Relaxed structures: Sn3GeO8

In Sn3GeO8, one Sn atom in 6 (site 2 of 2) was replaced by Al, In or Sb. All runs used one cell of 24 atoms, in which the atoms and the lattice relaxed.

Al substituting for Sn (site 2 of 2) in Sn3GeO8 (Cmmm), 1 in 6, relaxed in PBEsol (VASP):
{"group": "Immm", "cell": {"a": 6.56, "b": 6.59, "c": 12.381}, "sites": [["Al", "2d", 0, 0.5, 0], ["Ge", "4j", 0, 0.5, 0.2434], ["O", "4e", 0.1949, 0, 0], ["O", "4f", 0.2065, 0, 0.5], ["O", "8l", 0, 0.3125, 0.3644], ["O", "8l", 0, 0.3166, 0.1249], ["O", "8m", 0.2087, 0, 0.2512], ["Sn", "2b", 0, 0.5, 0.5], ["Sn", "4i", 0, 0, 0.1277], ["Sn", "4i", 0, 0, 0.3755]]}

In substituting for Sn (site 2 of 2) in Sn3GeO8 (Cmmm), 1 in 6, relaxed in PBEsol (VASP):
{"group": "Immm", "cell": {"a": 6.641, "b": 6.667, "c": 12.618}, "sites": [["Ge", "4j", 0, 0.5, 0.2504], ["In", "2d", 0, 0.5, 0], ["O", "4g", 0, 0.1894, 0], ["O", "4h", 0, 0.1917, 0.5], ["O", "8l", 0, 0.2084, 0.2492], ["O", "8m", 0.1865, 0.5, 0.3672], ["O", "8m", 0.191, 0.5, 0.1401], ["Sn", "2b", 0, 0.5, 0.5], ["Sn", "4i", 0, 0, 0.1266], ["Sn", "4i", 0, 0, 0.3711]]}

Sb substituting for Sn (site 2 of 2) in Sn3GeO8 (Cmmm), 1 in 6, relaxed in PBEsol (VASP):
{"group": "Immm", "cell": {"a": 6.639, "b": 6.677, "c": 12.639}, "sites": [["Ge", "4j", 0, 0.5, 0.2521], ["O", "4e", 0.1927, 0, 0], ["O", "4f", 0.1939, 0, 0.5], ["O", "8l", 0, 0.3119, 0.3675], ["O", "8l", 0, 0.3138, 0.1321], ["O", "8m", 0.2087, 0, 0.2494], ["Sb", "2d", 0, 0.5, 0], ["Sn", "2b", 0, 0.5, 0.5], ["Sn", "4i", 0, 0, 0.1278], ["Sn", "4i", 0, 0, 0.3705]]}
